HfZrTi2Re8 (P3m1)

This crystal was built from HfZrTi2W8 (P3m1; itself made from ZrTiCr4 by substitution) by replacing W by Re.

Method
Structure relaxed by PBE in a DFT program. Also run on that structure: r2SCAN+rVV10. Relaxed separately: the machine-learned potential PET-OMat-S.

Computing times, on virtual CPUs of a shared Intel Xeon (Granite Rapids) server
Method | k-points | One run
PBE | 7×7×4 | 91 s on 2 CPUs
r2SCAN+rVV10 | 7×7×4 | 5.5 min on 2 CPUs
PET-OMat-S | n/a | under 1 s on 1 CPU
One run is the wall time to compute the 12-atom cell from scratch, at fixed geometry with those k-points, plus any analysis of its bands, orbitals and charges, which differs between methods.

The density of states is a broadened average over interpolated bands, and can be 20% or more from the value at the Fermi level itself.

Structure
data_HfZrTi2Re8
_symmetry_space_group_name_H-M 'P3m1'
_symmetry_Int_Tables_number 156
_cell_length_a 5.24
_cell_length_b 5.24
_cell_length_c 8.538
_cell_angle_alpha 90
_cell_angle_beta 90
_cell_angle_gamma 120
loop_
_atom_site_label
_atom_site_fract_x
_atom_site_fract_y
_atom_site_fract_z
Ti1 0.6667 0.3333 0.4419
Ti2 0 0 0.5566
Zr1 0 0 0.9349
Hf1 0.6667 0.3333 0.0654
Re1 0.3333 0.6667 0.5004
Re2 0.3333 0.6667 0.0002
Re3 0.1613 0.3227 0.2542
Re4 0.5055 0.0109 0.7459

Stability
At 0 K, PET-OMat-S finds no imaginary vibration in a supercell of 48 atoms.

Properties
Method | Formation energy (eV/atom) | Volume per atom (Å³) | Bulk modulus (GPa) | Density of states within 0.4 eV of E_F (states/eV per atom)
PBE | −0.286 | 16.92 | n/a | 1.00
PET-OMat-S | −0.307 | 16.94 | 255 | n/a
r2SCAN+rVV10 | n/a | n/a | n/a | 0.91

It has no band gap in PBE, and the states at the Fermi level are mainly Re d and Ti d.